Relaxed structures: BeZn3Te4

Biaxial strain was applied to BeZn3Te4 in the (100) plane. Positive strain is tensile. Indices refer to the conventional cell of the ordered crystal (P-4m2). On the cubic axes of the simpler crystal in which Be and Zn aren't told apart, (100) is of the type {110}. The atoms and the rest of the lattice relaxed, so that the only stress is the imposed one.

BeZn3Te4 (P-4m2), relaxed in LDA (VASP):
{"group": "P-4m2", "cell": {"a": 4.167, "c": 11.832}, "sites": [["Be", "1b", 0.5, 0.5, 0], ["Te", "2g", 0, 0.5, 0.3705], ["Te", "2g", 0, 0.5, 0.8894], ["Zn", "1c", 0.5, 0.5, 0.5], ["Zn", "2e", 0, 0, 0.2411]]}

BeZn3Te4 (P-4m2), relaxed in OFR2 (VASP):
{"group": "P-4m2", "cell": {"a": 4.203, "c": 11.948}, "sites": [["Be", "1b", 0.5, 0.5, 0], ["Te", "2g", 0, 0.5, 0.3706], ["Te", "2g", 0, 0.5, 0.8889], ["Zn", "1c", 0.5, 0.5, 0.5], ["Zn", "2e", 0, 0, 0.2413]]}

BeZn3Te4 (P-4m2), -2.4% biaxial strain in the (100) plane, relaxed in r2SCAN (our DFT code):
{"group": "Pmm2", "cell": {"a": 4.135, "b": 4.309, "c": 11.762}, "sites": [["Be", "1d", 0.5, 0.5, 0.001], ["Te", "1b", 0, 0.5, 0.3686], ["Te", "1b", 0, 0.5, 0.888], ["Te", "1c", 0.5, 0, 0.1087], ["Te", "1c", 0.5, 0, 0.6278], ["Zn", "1a", 0, 0, 0.2428], ["Zn", "1a", 0, 0, 0.7611], ["Zn", "1d", 0.5, 0.5, 0.502]]}

BeZn3Te4 (P-4m2), -2.4% biaxial strain in the (100) plane, relaxed in PBEsol (our DFT code):
{"group": "Pmm2", "cell": {"a": 4.102, "b": 4.279, "c": 11.66}, "sites": [["Be", "1d", 0.5, 0.5, 0.0012], ["Te", "1b", 0, 0.5, 0.3682], ["Te", "1b", 0, 0.5, 0.8886], ["Te", "1c", 0.5, 0, 0.1078], ["Te", "1c", 0.5, 0, 0.6279], ["Zn", "1a", 0, 0, 0.2425], ["Zn", "1a", 0, 0, 0.7617], ["Zn", "1d", 0.5, 0.5, 0.5021]]}

BeZn3Te4 (P-4m2), -2.4% biaxial strain in the (100) plane, relaxed in LDA (VASP):
{"group": "Pmm2", "cell": {"a": 4.067, "b": 4.244, "c": 11.548}, "sites": [["Be", "1d", 0.5, 0.5, 0.0013], ["Te", "1b", 0, 0.5, 0.3683], ["Te", "1b", 0, 0.5, 0.888], ["Te", "1c", 0.5, 0, 0.1081], ["Te", "1c", 0.5, 0, 0.6277], ["Zn", "1a", 0, 0, 0.2429], ["Zn", "1a", 0, 0, 0.7614], ["Zn", "1d", 0.5, 0.5, 0.5022]]}

BeZn3Te4 (P-4m2), -2.4% biaxial strain in the (100) plane, relaxed in OFR2 (VASP):
{"group": "Pmm2", "cell": {"a": 4.103, "b": 4.285, "c": 11.662}, "sites": [["Be", "1d", 0.5, 0.5, 0.0012], ["Te", "1b", 0, 0.5, 0.3685], ["Te", "1b", 0, 0.5, 0.8874], ["Te", "1c", 0.5, 0, 0.1089], ["Te", "1c", 0.5, 0, 0.6275], ["Zn", "1a", 0, 0, 0.2433], ["Zn", "1a", 0, 0, 0.7611], ["Zn", "1d", 0.5, 0.5, 0.5021]]}

BeZn3Te4 (P-4m2), -1.2% biaxial strain in the (100) plane, relaxed in r2SCAN (our DFT code):
{"group": "Pmm2", "cell": {"a": 4.186, "b": 4.271, "c": 11.907}, "sites": [["Be", "1d", 0.5, 0.5, 0.0004], ["Te", "1b", 0, 0.5, 0.3696], ["Te", "1b", 0, 0.5, 0.8887], ["Te", "1c", 0.5, 0, 0.1098], ["Te", "1c", 0.5, 0, 0.6287], ["Zn", "1a", 0, 0, 0.2419], ["Zn", "1a", 0, 0, 0.7599], ["Zn", "1d", 0.5, 0.5, 0.5009]]}

BeZn3Te4 (P-4m2), -1.2% biaxial strain in the (100) plane, relaxed in PBEsol (our DFT code):
{"group": "Pmm2", "cell": {"a": 4.152, "b": 4.239, "c": 11.803}, "sites": [["Be", "1d", 0.5, 0.5, 0.0006], ["Te", "1b", 0, 0.5, 0.3693], ["Te", "1b", 0, 0.5, 0.8893], ["Te", "1c", 0.5, 0, 0.109], ["Te", "1c", 0.5, 0, 0.6289], ["Zn", "1a", 0, 0, 0.2416], ["Zn", "1a", 0, 0, 0.7604], ["Zn", "1d", 0.5, 0.5, 0.501]]}

BeZn3Te4 (P-4m2), -1.2% biaxial strain in the (100) plane, relaxed in LDA (VASP):
{"group": "Pmm2", "cell": {"a": 4.117, "b": 4.204, "c": 11.69}, "sites": [["Be", "1d", 0.5, 0.5, 0.0006], ["Te", "1b", 0, 0.5, 0.3695], ["Te", "1b", 0, 0.5, 0.8888], ["Te", "1c", 0.5, 0, 0.1095], ["Te", "1c", 0.5, 0, 0.6286], ["Zn", "1a", 0, 0, 0.2419], ["Zn", "1a", 0, 0, 0.7601], ["Zn", "1d", 0.5, 0.5, 0.501]]}

BeZn3Te4 (P-4m2), -1.2% biaxial strain in the (100) plane, relaxed in OFR2 (VASP):
{"group": "Pmm2", "cell": {"a": 4.153, "b": 4.243, "c": 11.805}, "sites": [["Be", "1d", 0.5, 0.5, 0.0005], ["Te", "1b", 0, 0.5, 0.3697], ["Te", "1b", 0, 0.5, 0.8881], ["Te", "1c", 0.5, 0, 0.11], ["Te", "1c", 0.5, 0, 0.6286], ["Zn", "1a", 0, 0, 0.242], ["Zn", "1a", 0, 0, 0.7596], ["Zn", "1d", 0.5, 0.5, 0.5014]]}

BeZn3Te4 (P-4m2), +1.2% biaxial strain in the (100) plane, relaxed in r2SCAN (our DFT code):
{"group": "Pmm2", "cell": {"a": 4.206, "b": 4.288, "c": 12.196}, "sites": [["Be", "1d", 0.5, 0.5, 0.0003], ["Te", "1b", 0, 0.5, 0.3699], ["Te", "1b", 0, 0.5, 0.8884], ["Te", "1c", 0.5, 0, 0.1103], ["Te", "1c", 0.5, 0, 0.6287], ["Zn", "1a", 0, 0, 0.242], ["Zn", "1a", 0, 0, 0.7595], ["Zn", "1d", 0.5, 0.5, 0.5008]]}

BeZn3Te4 (P-4m2), +1.2% biaxial strain in the (100) plane, relaxed in PBEsol (our DFT code):
{"group": "Pmm2", "cell": {"a": 4.17, "b": 4.253, "c": 12.09}, "sites": [["Be", "1d", 0.5, 0.5, 0.0004], ["Te", "1b", 0, 0.5, 0.3696], ["Te", "1b", 0, 0.5, 0.889], ["Te", "1c", 0.5, 0, 0.1096], ["Te", "1c", 0.5, 0, 0.6289], ["Zn", "1a", 0, 0, 0.2417], ["Zn", "1a", 0, 0, 0.76], ["Zn", "1d", 0.5, 0.5, 0.5009]]}

BeZn3Te4 (P-4m2), +1.2% biaxial strain in the (100) plane, relaxed in LDA (VASP):
{"group": "Pmm2", "cell": {"a": 4.134, "b": 4.217, "c": 11.974}, "sites": [["Be", "1d", 0.5, 0.5, 0.0005], ["Te", "1b", 0, 0.5, 0.3697], ["Te", "1b", 0, 0.5, 0.8885], ["Te", "1c", 0.5, 0, 0.1101], ["Te", "1c", 0.5, 0, 0.6287], ["Zn", "1a", 0, 0, 0.2421], ["Zn", "1a", 0, 0, 0.7596], ["Zn", "1d", 0.5, 0.5, 0.5009]]}

BeZn3Te4 (P-4m2), +1.2% biaxial strain in the (100) plane, relaxed in OFR2 (VASP):
{"group": "Pmm2", "cell": {"a": 4.166, "b": 4.254, "c": 12.092}, "sites": [["Be", "1d", 0.5, 0.5, 0.0004], ["Te", "1b", 0, 0.5, 0.3699], ["Te", "1b", 0, 0.5, 0.8879], ["Te", "1c", 0.5, 0, 0.1106], ["Te", "1c", 0.5, 0, 0.6285], ["Zn", "1a", 0, 0, 0.2424], ["Zn", "1a", 0, 0, 0.7595], ["Zn", "1d", 0.5, 0.5, 0.5009]]}

BeZn3Te4 (P-4m2), +2.4% biaxial strain in the (100) plane, relaxed in r2SCAN (our DFT code):
{"group": "Pmm2", "cell": {"a": 4.179, "b": 4.339, "c": 12.34}, "sites": [["Be", "1d", 0.5, 0.5, 0.0005], ["Te", "1b", 0, 0.5, 0.3694], ["Te", "1b", 0, 0.5, 0.8878], ["Te", "1c", 0.5, 0, 0.11], ["Te", "1c", 0.5, 0, 0.6281], ["Zn", "1a", 0, 0, 0.2428], ["Zn", "1a", 0, 0, 0.7601], ["Zn", "1d", 0.5, 0.5, 0.5014]]}

BeZn3Te4 (P-4m2), +2.4% biaxial strain in the (100) plane, relaxed in PBEsol (our DFT code):
{"group": "Pmm2", "cell": {"a": 4.141, "b": 4.304, "c": 12.233}, "sites": [["Be", "1d", 0.5, 0.5, 0.0007], ["Te", "1b", 0, 0.5, 0.369], ["Te", "1b", 0, 0.5, 0.8882], ["Te", "1c", 0.5, 0, 0.1092], ["Te", "1c", 0.5, 0, 0.6282], ["Zn", "1a", 0, 0, 0.2425], ["Zn", "1a", 0, 0, 0.7606], ["Zn", "1d", 0.5, 0.5, 0.5016]]}

BeZn3Te4 (P-4m2), +2.4% biaxial strain in the (100) plane, relaxed in LDA (VASP):
{"group": "Pmm2", "cell": {"a": 4.105, "b": 4.267, "c": 12.116}, "sites": [["Be", "1d", 0.5, 0.5, 0.0008], ["Te", "1b", 0, 0.5, 0.3691], ["Te", "1b", 0, 0.5, 0.8876], ["Te", "1c", 0.5, 0, 0.1097], ["Te", "1c", 0.5, 0, 0.6279], ["Zn", "1a", 0, 0, 0.2429], ["Zn", "1a", 0, 0, 0.7603], ["Zn", "1d", 0.5, 0.5, 0.5016]]}

BeZn3Te4 (P-4m2), +2.4% biaxial strain in the (100) plane, relaxed in OFR2 (VASP):
{"group": "Pmm2", "cell": {"a": 4.136, "b": 4.304, "c": 12.235}, "sites": [["Be", "1d", 0.5, 0.5, 0.0008], ["Te", "1b", 0, 0.5, 0.3692], ["Te", "1b", 0, 0.5, 0.8872], ["Te", "1c", 0.5, 0, 0.1102], ["Te", "1c", 0.5, 0, 0.6277], ["Zn", "1a", 0, 0, 0.2434], ["Zn", "1a", 0, 0, 0.7602], ["Zn", "1d", 0.5, 0.5, 0.5013]]}

BeZn3Te4 (P-4m2), +2.4% biaxial strain in the (100) plane, other dimensions held, relaxed in r2SCAN (our DFT code):
{"group": "Pmm2", "cell": {"a": 4.237, "b": 4.339, "c": 12.34}, "sites": [["Be", "1d", 0.5, 0.5, 0.0003], ["Te", "1b", 0, 0.5, 0.3699], ["Te", "1b", 0, 0.5, 0.8881], ["Te", "1c", 0.5, 0, 0.1106], ["Te", "1c", 0.5, 0, 0.6286], ["Zn", "1a", 0, 0, 0.2423], ["Zn", "1a", 0, 0, 0.7595], ["Zn", "1d", 0.5, 0.5, 0.5009]]}

BeZn3Te4 (P-4m2), +2.4% biaxial strain in the (100) plane, other dimensions held, relaxed in PBEsol (our DFT code):
{"group": "Pmm2", "cell": {"a": 4.203, "b": 4.304, "c": 12.233}, "sites": [["Be", "1d", 0.5, 0.5, 0.0004], ["Te", "1b", 0, 0.5, 0.3696], ["Te", "1b", 0, 0.5, 0.8887], ["Te", "1c", 0.5, 0, 0.1098], ["Te", "1c", 0.5, 0, 0.6287], ["Zn", "1a", 0, 0, 0.242], ["Zn", "1a", 0, 0, 0.7599], ["Zn", "1d", 0.5, 0.5, 0.5009]]}

BeZn3Te4 (P-4m2), +2.4% biaxial strain in the (100) plane, other dimensions held, relaxed in OFR2 (VASP):
{"group": "Pmm2", "cell": {"a": 4.203, "b": 4.304, "c": 12.235}, "sites": [["Be", "1d", 0.5, 0.5, 0.0004], ["Te", "1b", 0, 0.5, 0.3699], ["Te", "1b", 0, 0.5, 0.8877], ["Te", "1c", 0.5, 0, 0.1109], ["Te", "1c", 0.5, 0, 0.6284], ["Zn", "1a", 0, 0, 0.2426], ["Zn", "1a", 0, 0, 0.7594], ["Zn", "1d", 0.5, 0.5, 0.5008]]}
